Monoclinic Ba2CaLaTe4 from first principles

The starting structure is a calculated one from the Alexandria database (agm004835072).

Method
Our DFT code relaxed the cell in r2SCAN, with our DFT code's soft PAW datasets, plane waves to 500 eV, Gaussian smearing of 0.1 eV. A copy was also relaxed with the hybrid HSE06 (our DFT code) and PBEsol (our DFT code).

Computing times, on virtual CPUs of a shared AMD EPYC server
Method | k-points | One run
r2SCAN (our DFT code) | 5×9×5 | 2.1 min on 1 CPU
PBEsol (our DFT code) | 5×9×5 | 87 s on 1 CPU
r2SCAN+SOC (our DFT code) | 5×9×5 | 77 s on 4 CPUs
HSE06 (our DFT code) | 4×7×4 | 73 s on 6 CPUs
HSE12s (our DFT code) | 4×7×4 | 80 s on 6 CPUs
One run is the wall time to compute the 8-atom cell from scratch, at fixed geometry with those k-points, plus any analysis of its bands, orbitals and charges, which differs between methods.

HSE06 tends to make a metal's bands too wide and its moments too large, so a GGA is often nearer to measurement. The density of states is a broadened average over interpolated bands, and can be 20% or more from the value at the Fermi level itself.

Properties
Property | r2SCAN | HSE06 | PBEsol
Formation energy (eV/atom) | −1.969 | −1.904 | −1.689
Volume per atom (Å³) | 38.08 | 37.70 | 36.24
Bulk modulus (GPa) | 39 | 39 | 41
Density of states within 0.4 eV of E_F (states/eV per atom) | 0.35 | 0.28 | 0.34
Shear modulus (GPa) | 22 | 22 | 22
Debye temperature from elasticity (K) | 201 | 201 | 199

It has no band gap in r2SCAN. It has none in HSE06 or HSE12s either. BEEF-vdW in the program VASP disagrees on the density of states within 0.4 eV of E_F, giving 1.03 states/eV per atom.

Stability
At 0 K, PBEsol finds no imaginary vibration at the zone centre.

Structure
The crystal is monoclinic (P2/m). Its primitive cell in JSON:
{"lattice_angstrom": [[8.2001, 0.0, -0.0019], [0.0, 4.728, 0.0], [-2.7417, 0.0, 7.859]], "species": ["Ca", "Te", "Te", "Te", "Te", "Ba", "Ba", "La"], "fractional": [[0.0, 0.5, 0.5], [0.2394, 0.0, 0.7247], [0.7606, 0.0, 0.2753], [0.2549, 0.5, 0.2726], [0.7451, 0.5, 0.7274], [0.0, 0.0, 0.0], [0.5, 0.5, 0.0], [0.5, 0.0, 0.5]]}